Relaxed structures: Al2SeS

In Al2SeS, one Al atom in 16 (next to 1 Al and 3 S) was replaced by Zn, Sn or Pb. All runs used one cell of 32 atoms, in which the atoms and the lattice relaxed.

Zn substituting for Al (next to 1 Al and 3 S) in Al2SeS (P-6m2), 1 in 16, spin-polarized, relaxed in PBE+D3(BJ) (VASP):
{"group": "P3m1", "cell": {"a": 7.322, "c": 15.558}, "sites": [["Al", "1a", 0, 0, 0.5809], ["Al", "1c", "2/3", "1/3", 0.0836], ["Al", "1c", "2/3", "1/3", 0.9187], ["Al", "3d", 0.1667, 0.3334, 0.0835], ["Al", "3d", 0.1669, 0.3339, 0.9187], ["Al", "3d", 0.5013, 0.0027, 0.5796], ["Al", "3d", 0.5041, 0.0082, 0.4144], ["S", "1b", "1/3", "2/3", 0.3569], ["S", "1b", "1/3", "2/3", 0.6431], ["S", "3d", 0.3334, 0.1667, 0.6463], ["S", "3d", 0.3346, 0.1673, 0.3532], ["Se", "1a", 0, 0, 0.1601], ["Se", "1a", 0, 0, 0.8421], ["Se", "3d", 0.5, 0.0001, 0.1603], ["Se", "3d", 0.5001, 0.0001, 0.8415], ["Zn", "1a", 0, 0, 0.4221]]}

Sn substituting for Al (next to 1 Al and 3 S) in Al2SeS (P-6m2), 1 in 16, spin-polarized, relaxed in PBE+D3(BJ) (VASP):
{"group": "P3m1", "cell": {"a": 7.297, "c": 15.974}, "sites": [["Al", "1a", 0, 0, 0.6019], ["Al", "1c", "2/3", "1/3", 0.0793], ["Al", "1c", "2/3", "1/3", 0.919], ["Al", "3d", 0.0001, 0.5001, 0.4179], ["Al", "3d", 0.0043, 0.5022, 0.5777], ["Al", "3d", 0.1663, 0.3325, 0.0796], ["Al", "3d", 0.1669, 0.3338, 0.9191], ["S", "1b", "1/3", "2/3", 0.354], ["S", "1b", "1/3", "2/3", 0.644], ["S", "3d", 0.3419, 0.1709, 0.6465], ["S", "3d", 0.3446, 0.1723, 0.3508], ["Se", "1a", 0, 0, 0.1559], ["Se", "1a", 0, 0, 0.8433], ["Se", "3d", 0.0001, 0.5, 0.1551], ["Se", "3d", 0.0001, 0.5001, 0.8431], ["Sn", "1a", 0, 0, 0.4329]]}

Pb substituting for Al (next to 1 Al and 3 S) in Al2SeS (P-6m2), 1 in 16, spin-polarized, relaxed in PBE+D3(BJ) (VASP):
{"group": "P3m1", "cell": {"a": 7.327, "c": 15.716}, "sites": [["Al", "1a", 0, 0, 0.6805], ["Al", "1c", "2/3", "1/3", 0.0767], ["Al", "1c", "2/3", "1/3", 0.9148], ["Al", "3d", 0.0104, 0.5052, 0.5748], ["Al", "3d", 0.1665, 0.3329, 0.077], ["Al", "3d", 0.175, 0.35, 0.9149], ["Al", "3d", 0.5028, 0.0056, 0.4109], ["Pb", "1a", 0, 0, 0.4586], ["S", "1b", "1/3", "2/3", 0.3519], ["S", "1b", "1/3", "2/3", 0.6452], ["S", "3d", 0.3375, 0.1687, 0.3502], ["S", "3d", 0.3457, 0.1728, 0.6443], ["Se", "1a", 0, 0, 0.1529], ["Se", "1a", 0, 0, 0.8408], ["Se", "3d", 0, 0.5, 0.1529], ["Se", "3d", 0.5011, 0.0022, 0.8346]]}
